Computed properties of In8N5P3 (P3m1)

In8N5P3 was modelled from Ga8N5P3 (P3m1; itself made from GaN by substitution) by replacing Ga by In.

VASP relaxed the cell in PBE, with PBE PAW potentials (N, P, In_d), a 520 eV cutoff, Gaussian smearing of 0.1 eV. A copy was also relaxed with the machine-learned potential PET-OMat-S.

Computing times, on virtual CPUs of a shared server
Method | k-points | One run
PBE (VASP) | 8×8×1 | not given
MS2 (GPAW) | 8×8×1 | 36 min on 8 CPUs
PET-OMat-S | n/a | under 1 s on 1 CPU
One run is the wall time to compute the 16-atom cell from scratch, at fixed geometry with those k-points, plus any analysis of its bands, orbitals and charges, which differs between methods.

The formation energy's elemental references include orthorhombic P.

The crystal is trigonal (P3m1). Its primitive cell in fractional coordinates:
a, b, c = 3.803, 3.803, 24.967 Å; α, β, γ = 90°, 90°, 120°
N 0.6667 0.3333 0.0668
N 0 0 0.7339
N 0.6667 0.3333 0.6216
N 0 0 0.9565
N 0.6667 0.3333 0.8455
P 0 0 0.1943
P 0 0 0.4885
P 0.6667 0.3333 0.3417
In 0 0 0.0893
In 0.6667 0.3333 0.2398
In 0 0 0.3873
In 0.6667 0.3333 0.5344
In 0 0 0.6463
In 0.6667 0.3333 0.7575
In 0 0 0.8682
In 0.6667 0.3333 0.9784

At 0 K, PET-OMat-S finds no imaginary vibration in a supercell of 64 atoms. In PBE it is unstable against its elements.

Property | PBE | PET-OMat-S
Formation energy (eV/atom) | 0.109 | 0.072
Volume per atom (Å³) | 19.54 | 19.56
Bulk modulus (GPa) | n/a | 84

It has no band gap in PBE.